Crystal record: TaMo2WCN3 (P3m1)

This crystal was modelled from TaMo3CN3 (P3m1; itself made from MoN by substitution) by replacing 33.3% of the Mo by W in an ordered pattern.

How was it computed?
We optimised the atoms and lattice with plane-wave PBE in VASP, keeping the symmetry. For comparison we relaxed it with the machine-learned potential PET-OMat-S and r2SCAN (our DFT code).

Computing times, on virtual CPUs of a shared Intel Xeon (Granite Rapids) server
Method | k-points | One run
PBE (VASP) | 15×15×3 | not given
r2SCAN (our DFT code) | 15×15×3 | 36 s on 1 CPU
PET-OMat-S | n/a | under 1 s on 1 CPU
One run is the wall time to compute the 8-atom cell from scratch, at fixed geometry with those k-points, plus any analysis of its bands, orbitals and charges, which differs between methods.

The density of states is a broadened average over interpolated bands, and can be 20% or more from the value at the Fermi level itself. The formation energy's elemental references include diamond-cubic C.

What does the calculation predict?
Method | Formation energy (eV/atom) | Volume per atom (Å³) | Bulk modulus (GPa) | Density of states within 0.4 eV of E_F (states/eV per atom)
PBE | −0.434 | 10.47 | n/a | 0.33
PET-OMat-S | −0.487 | 10.46 | 339 | n/a
r2SCAN | −0.517 | 10.32 | n/a | 0.30

It has no band gap in PBE.

What is known of its stability?
At 0 K, PET-OMat-S finds no imaginary vibration in a supercell of 32 atoms. Its PBE energy of mixing from TaMo3CN3 and TaW3CN3 in the P3m1 structure is −11 meV/atom.

Where are the atoms?
The crystal is trigonal (P3m1). Its primitive cell in fractional coordinates:
a, b, c = 2.891, 2.891, 11.566 Å; α, β, γ = 90°, 90°, 120°
C 0 0 0.8661
N 0.6667 0.3333 0.3697
N 0 0 0.6257
N 0.6667 0.3333 0.1355
W 0.3333 0.6667 0.2536
Mo 0.3333 0.6667 0.7486
Mo 0.3333 0.6667 0.5032
Ta 0.3333 0.6667 0.9976